Relaxed structures: VCo3

Films of VCo3 with (111) faces were cut to different thicknesses. Each has the bulk's composition, and bare surfaces. The in-plane lattice was held at the bulk's, and all atoms relaxed.

VCo3 (Pm-3m), relaxed in PBEsol:
{"group": "Pm-3m", "cell": {"a": 3.466}, "sites": [["Co", "3c", 0, 0.5, 0.5], ["V", "1a", 0, 0, 0]]}

The (111) surface of VCo3 (Pm-3m), 4.0 Å film, spin-polarized, relaxed in PBEsol (doubtful):
8
Lattice="4.9015 0 0 -2.4508 4.2449 0 0 0 15.0011" pbc="T T F"
Co 0 1.417 6.531
Co -1.223 3.536 6.531
Co 1.223 3.536 6.531
V 2.451 1.415 6.616
V 0 2.83 8.385
Co 1.227 0.709 8.47
Co 3.674 0.709 8.47
Co 2.451 2.827 8.47

The (111) surface of VCo3 (Pm-3m), 4.0 Å film, spin-polarized, relaxed in r2SCAN (doubtful):
8
Lattice="4.9159 0 0 -2.458 4.2573 0 0 0 15.0011" pbc="T T F"
Co 0 1.421 6.54
V 2.458 1.419 6.476
Co -1.227 3.547 6.54
Co 1.227 3.547 6.54
Co 1.231 0.711 8.461
Co 3.685 0.711 8.461
V 0 2.838 8.525
Co 2.458 2.836 8.461

The (111) surface of VCo3 (Pm-3m), 6.0 Å film, spin-polarized, relaxed in PBEsol (doubtful):
12
Lattice="4.9015 0 0 -2.4508 4.2449 0 0 0 17.0021" pbc="T T F"
Co 0 1.418 6.517
V 2.451 1.415 6.549
Co -1.223 3.536 6.517
Co 1.223 3.536 6.517
Co 1.225 0.707 8.501
Co 3.676 0.707 8.501
V 0 2.83 8.501
Co 2.451 2.83 8.501
V 0 0 10.453
Co -1.223 2.124 10.485
Co 1.223 2.124 10.485
Co 0 4.242 10.485

The (111) surface of VCo3 (Pm-3m), 6.0 Å film, spin-polarized, relaxed in r2SCAN (doubtful):
12
Lattice="4.9159 0 0 -2.458 4.2573 0 0 0 17.0021" pbc="T T F"
V 2.458 1.419 6.436
Co 0 1.418 6.485
Co -1.23 3.548 6.485
Co 1.23 3.548 6.485
Co 1.229 0.71 8.501
Co 3.687 0.71 8.501
V 0 2.838 8.501
Co 2.458 2.838 8.501
Co 2.458 0.001 10.517
Co 1.23 2.128 10.517
Co 3.686 2.128 10.517
V 0 0 10.567

The (111) surface of VCo3 (Pm-3m), 8.0 Å film, spin-polarized, relaxed in PBEsol (doubtful):
16
Lattice="4.9015 0 0 -2.4508 4.2449 0 0 0 19.0032" pbc="T T F"
Co 0 1.415 6.5
Co -1.225 3.537 6.5
Co 1.225 3.537 6.5
V 2.451 1.415 6.587
V 0 2.83 8.392
Co 1.231 0.711 8.488
Co 3.67 0.711 8.488
Co 2.451 2.823 8.488
Co 2.451 0.007 10.515
Co 1.231 2.119 10.515
Co 3.67 2.119 10.515
V 0 0 10.611
V 2.451 1.415 12.416
Co 0 1.415 12.503
Co -1.226 3.538 12.503
Co 1.226 3.538 12.503

The (111) surface of VCo3 (Pm-3m), 8.0 Å film, spin-polarized, relaxed in r2SCAN (doubtful):
16
Lattice="4.9159 0 0 -2.458 4.2573 0 0 0 19.0032" pbc="T T F"
Co 0 1.412 6.461
V 2.458 1.419 6.471
Co -1.235 3.551 6.461
Co 1.235 3.551 6.461
V 0 2.838 8.399
Co 1.231 0.711 8.457
Co 3.685 0.711 8.457
Co 2.458 2.836 8.457
Co 2.458 0.003 10.546
Co 1.231 2.127 10.546
Co 3.685 2.127 10.546
V 0 0 10.604
Co 0 1.426 12.542
V 2.458 1.419 12.532
Co -1.223 3.544 12.542
Co 1.223 3.544 12.542

The (111) surface of VCo3 (Pm-3m), 10.0 Å film, spin-polarized, relaxed in PBEsol (doubtful):
20
Lattice="4.9015 0 0 -2.4508 4.2449 0 0 0 21.0042" pbc="T T F"
Co 0 1.418 6.507
Co -1.223 3.536 6.507
Co 1.223 3.536 6.507
V 2.451 1.415 6.562
Co 1.232 0.711 8.477
Co 3.669 0.711 8.477
V 0 2.83 8.462
Co 2.451 2.822 8.477
V 0 0 10.502
Co 2.451 0 10.502
Co -1.225 2.122 10.502
Co 1.225 2.122 10.502
Co 0 1.423 12.527
V 2.451 1.415 12.542
Co -1.219 3.533 12.527
Co 1.219 3.533 12.527
V 0 2.83 14.442
Co 1.228 0.709 14.497
Co 3.674 0.709 14.497
Co 2.451 2.827 14.497

The (111) surface of VCo3 (Pm-3m), 10.0 Å film, spin-polarized, relaxed in r2SCAN (doubtful):
20
Lattice="4.9159 0 0 -2.458 4.2573 0 0 0 21.0042" pbc="T T F"
V 2.458 1.419 6.447
Co 0 1.417 6.452
Co -1.231 3.549 6.452
Co 1.231 3.549 6.452
Co 1.23 0.71 8.439
Co 3.686 0.71 8.439
Co 2.458 2.837 8.439
V 0 2.838 8.459
V 0 0 10.502
Co 2.458 0 10.502
Co -1.229 2.129 10.502
Co 1.229 2.129 10.502
V 2.458 1.419 12.545
Co 0 1.421 12.565
Co -1.228 3.547 12.565
Co 1.228 3.547 12.565
Co 1.227 0.708 14.552
Co 3.689 0.708 14.552
V 0 2.838 14.557
Co 2.458 2.84 14.552
